Computed properties of Au2HgCl2Br2 (C2)

Au2HgCl2Br2 was built from Ag2HgCl2Br2 (C2) by replacing Ag by Au.

Method
Our DFT code relaxed the cell in r2SCAN, with our DFT code's soft PAW datasets, plane waves to 500 eV, Gaussian smearing of 0.02 eV. A copy was also relaxed with PBEsol (our DFT code).

Computing times, on virtual CPUs of a shared AMD EPYC server
Method | k-points | One run
r2SCAN (our DFT code) | 5×5×6 | 83 s on 1 CPU
r2SCAN (VASP) | 5×5×6 | not given
PBEsol (our DFT code) | 5×5×6 | 65 s on 1 CPU
LAK (VASP) | 5×5×6 | not given
MVS (VASP) | 5×5×6 | not given
One run is the wall time to compute the 7-atom cell from scratch, at fixed geometry with those k-points, plus any analysis of its bands, orbitals and charges, which differs between methods.

An atom moved by 1.8 Å as the cell relaxed, so its bonds may not be those that it was built with. The cell's proportions changed by 86% as it relaxed. A machine-learned potential finds that this structure, once disturbed, distorts and gains at least 9 meV per atom. Spin-orbit coupling is left out of the properties listed below, though the crystal holds Hg. The formation energy's elemental references include the Br2 molecule.

Structure
The crystal is monoclinic (C2). Its primitive cell in POSCAR format:
Au2HgCl2Br2
1.0
-2.065 6.5468 -3.5919
-2.065 -6.5468 -3.5919
0.0804 0 7.6486
Cl Br Au Hg
2 2 2 1
Direct
0.8969 0.7204 0.0989
0.2796 0.1031 0.9011
0.0461 0.3792 0.5008
0.6208 0.9539 0.4992
0.0553 0.9447 0
0.3663 0.6337 0.5
0.4586 0.5414 0

Properties
Band gap (eV): r2SCAN gives 1.67, PBEsol gives 1.36
Formation energy (eV/atom): r2SCAN gives −0.406, PBEsol gives −0.299
Volume per atom (Å³): r2SCAN gives 29.00, PBEsol gives 28.36
Harmonic-mean electron mass (m_e): r2SCAN gives 0.429, PBEsol gives 0.417

In r2SCAN the gap is indirect. The machine-learned potential PET-OMAD-S+D3(BJ) disagrees on the volume per atom, giving 24.83 Å³. MVS in the program VASP disagrees on the band gap, giving 2.16 eV. The hybrid HSE06 in our DFT code has no result, as it relaxes the crystal to another structure. Hartree-Fock in our DFT code has no result, as its cell changes shape by over a third as it relaxes.

Stability
At 0 K, r2SCAN finds a vibration that is very soft or unstable.